Magnetic moments of LiCaCrF6 (P-31c)

The starting structure is Materials Project mp-556792.

VASP relaxed the atoms and the lattice in PBE+U, with PBE PAW potentials (Li_sv, F, Ca_pv, Cr_pv), a 520 eV cutoff, Gaussian smearing of 0.05 eV, U = 3.7 eV on Cr d and 5×5×2 k-points along the computed cell's own vectors. r2SCAN was run once at that geometry, with no U, from the same starting spins. Its potential for Cr has the 3p shell in the core. The spins are collinear and spin–orbit coupling is left out, so no moment has an orbital part. An atom's moment is the part within a sphere round it, so the atoms' moments needn't add up to the cell's. In a test, such moments on V to Ni lay typically 0.2 to 0.4 μB from measured ordered moments. In a test, a search of spin orders like the one below ended with antiparallel spins for three in four known antiferromagnets, and with parallel ones for seven in eight ferromagnets.

Computing times, on virtual CPUs of a shared server
Method | k-points | Work | Runs | Total CPU time
PBE+U (VASP) | 5×5×2 | 1 cell of 18 atoms, relaxed | 3 | 26 min
r2SCAN (VASP) | 5×5×2 | 1 cell of 18 atoms, fixed geometry | 1 | 31 min
A total includes any relaxation, mostly from another method's geometry, and further runs for band edges, spin states, other properties or references, whose cells and meshes can differ.

The PBE+U formation energy is against the pure elements, each relaxed by the same method but with no U on Cr. It includes the fitted corrections of Wang et al. (2021) that the Materials Project uses: −0.462 eV for each F and −1.999 eV for each Cr. In a test on known compounds, such values lay typically 0.05 eV per atom from measured enthalpies, and over 0.18 in one case of ten. It doesn't show whether the crystal is stable against other compounds.

Property | Method and value
Net spin moment of the 18-atom cell | PBE+U gives 6.00 μB, r2SCAN gives 6.00 μB
Formation energy | PBE+U gives −3.524 eV/atom
Volume | PBE+U gives 12.78 Å³ per atom

In PBE+U the state given has parallel spins, and a gap at the computed k-points. Its spins started with sizes of 4 μB on Cr. The crystal was first relaxed from a start with parallel spins, and one other pattern of signs was then tried at that geometry. The first state is the one given. The other had antiparallel spins that cancel, and lay within 1 meV per atom of Cr of it, above or below. So small a difference leaves the true order open. The relaxation kept the symmetry of the atoms and their starting spins. Any distortions of under 0.02 Å were then averaged out.

The crystal is trigonal (P-31c). Its 18-atom cell in fractional coordinates:
a, b, c = 5.182, 5.182, 9.895 Å; α, β, γ = 90°, 90°, 120°
Li 0.3333 0.6667 0.25
Li 0.6667 0.3333 0.75
F 0.6534 0.6383 0.1398
F 0.9849 0.3466 0.1398
F 0.3466 0.9849 0.6398
F 0.0151 0.6534 0.8602
F 0.3617 0.3466 0.3602
F 0.9849 0.6383 0.3602
F 0.6383 0.9849 0.8602
F 0.6534 0.0151 0.3602
F 0.0151 0.3617 0.6398
F 0.3617 0.0151 0.1398
F 0.6383 0.6534 0.6398
F 0.3466 0.3617 0.8602
Ca 0 0 0
Ca 0 0 0.5
Cr 0.6667 0.3333 0.25
Cr 0.3333 0.6667 0.75

Spin moments in μB, in the same order of atoms:
PBE+U: 0.00 0.00 0.00 0.00 0.00 0.00 0.00 0.00 0.00 0.00 0.00 0.00 0.00 0.00 0.00 0.00 2.91 2.91
r2SCAN: 0.00 0.00 0.01 0.01 0.01 0.01 0.01 0.01 0.01 0.01 0.01 0.01 0.01 0.01 0.00 0.00 2.87 2.87